Relaxed structures: YSi2

In YSi2, every Y atom was replaced by Sc or Lu. Each began in the structure of YSi2, and the atoms and the lattice relaxed within its symmetry.

YSi2 (I41/amd), relaxed in MS0 (VASP):
{"group": "I4_1/amd", "origin": 2, "cell": {"a": 3.918, "c": 14.961}, "sites": [["Si", "8e", 0, 0.25, 0.7934], ["Y", "4b", 0, 0.25, 0.375]]}

ScSi2 (I41/amd), unstable to distortion according to a learned potential, relaxed in PBEsol (our DFT code):
{"group": "I4_1/amd", "origin": 2, "cell": {"a": 3.673, "c": 15.073}, "sites": [["Sc", "4b", 0, 0.25, 0.375], ["Si", "8e", 0, 0.25, 0.7965]]}

ScSi2 (I41/amd), unstable to distortion according to a learned potential, relaxed in WC (SIESTA):
{"group": "I4_1/amd", "origin": 2, "cell": {"a": 3.683, "c": 15.162}, "sites": [["Sc", "4b", 0, 0.25, 0.375], ["Si", "8e", 0, 0.25, 0.7967]]}

LuSi2 (I41/amd), relaxed in PBEsol (our DFT code):
{"group": "I4_1/amd", "origin": 2, "cell": {"a": 3.787, "c": 14.959}, "sites": [["Lu", "4b", 0, 0.25, 0.375], ["Si", "8e", 0, 0.25, 0.7951]]}

LuSi2 (I41/amd), relaxed in MS0 (VASP):
{"group": "I4_1/amd", "origin": 2, "cell": {"a": 3.779, "c": 15.139}, "sites": [["Lu", "4b", 0, 0.25, 0.375], ["Si", "8e", 0, 0.25, 0.7944]]}

LuSi2 (I41/amd), relaxed in WC (SIESTA):
{"group": "I4_1/amd", "origin": 2, "cell": {"a": 3.789, "c": 15.068}, "sites": [["Lu", "4b", 0, 0.25, 0.375], ["Si", "8e", 0, 0.25, 0.7954]]}

ScSi2 (I41/amd), held on the lattice of YSi2, relaxed in PBEsol (our DFT code):
{"group": "I4_1/amd", "origin": 2, "cell": {"a": 3.916, "c": 14.639}, "sites": [["Sc", "4b", 0, 0.25, 0.375], ["Si", "8e", 0, 0.25, 0.7943]]}

ScSi2 (I41/amd), held on the lattice of YSi2, relaxed in r2SCAN (our DFT code):
{"group": "I4_1/amd", "origin": 2, "cell": {"a": 3.977, "c": 14.553}, "sites": [["Sc", "4b", 0, 0.25, 0.375], ["Si", "8e", 0, 0.25, 0.7935]]}

ScSi2 (I41/amd), held on the lattice of YSi2, relaxed in WC (SIESTA):
{"group": "I4_1/amd", "origin": 2, "cell": {"a": 3.92, "c": 14.743}, "sites": [["Sc", "4b", 0, 0.25, 0.375], ["Si", "8e", 0, 0.25, 0.7946]]}
